TiZr5 (C2/m)

TiZr5 was modelled from TiV5 (C2/m) by replacing V by Cr, then replacing Cr by Zr.

r2SCAN: meta-GGA DFT (our DFT code), gave the structure
HSE06: hybrid DFT (our DFT code), relaxed for itself
PBEsol: plane-wave DFT (our DFT code), relaxed for itself

Computing times, on virtual CPUs of a shared AMD EPYC server
Method | k-points | One run
r2SCAN (our DFT code) | 9×9×7 | 1.8 min on 1 CPU
PBEsol (our DFT code) | 9×9×7 | 58 s on 1 CPU
r2SCAN-L (VASP) | 9×9×7 | not given
HISS (our DFT code) | 7×7×6 | 1.8 min on 4 CPUs
HSE06 (our DFT code) | 7×7×6 | 67 s on 4 CPUs
RPA@r2SCAN (VASP) | n/a | not given
One run is the wall time to compute the 6-atom cell from scratch, at fixed geometry with those k-points, plus any analysis of its bands, orbitals and charges, which differs between methods. The RPA's time for a cell covers about twenty starts of its program, on the primitive cell and several k-meshes, which count as one run.

A machine-learned potential finds that this structure, once disturbed, distorts and gains at least 61 meV per atom. HSE06 tends to make a metal's bands too wide and its moments too large, so a GGA is often nearer to measurement. The density of states is a broadened average over interpolated bands, and can be 20% or more from the value at the Fermi level itself.

The crystal is monoclinic (C2/m). Its primitive cell in fractional coordinates:
a, b, c = 6.079, 6.079, 6.153 Å; α, β, γ = 126.78°, 126.78°, 51.06°
Ti 0 0 0
Zr 0 0 0.5
Zr 0.3394 0.3394 0.68
Zr 0.6606 0.6606 0.32
Zr 0.3207 0.3207 0.1622
Zr 0.6793 0.6793 0.8378

At 0 K, r2SCAN finds it unstable, with imaginary vibration at the zone centre (down to 74i cm⁻¹). In r2SCAN it is unstable against its elements. The RPA's numerical error is about 5 meV per atom in a crystal with a clear gap and 15 in one without, or at times three times that, so it doesn't resolve smaller differences. In RPA@r2SCAN (VASP), at the r2SCAN geometry, this crystal's formation energy from the elements is 0.117 eV/atom.

Property | Method and value
Formation energy (eV/atom) | r2SCAN gives 0.119, HSE06 gives 0.181, PBEsol gives 0.072
Volume per atom (Å³) | r2SCAN gives 22.05, HSE06 gives 22.27, PBEsol gives 21.05
Bulk modulus (GPa) | PBEsol gives 96
Density of states at E_F (states/eV per atom) | r2SCAN gives 1.67, HSE06 gives 1.22, PBEsol gives 1.65
Shear modulus (GPa) | PBEsol gives 21
Debye temperature from elasticity (K) | PBEsol gives 216

It has no band gap in r2SCAN, and the states at the Fermi level are mainly Zr d and Ti d. It has none in HISS or HSE06 either.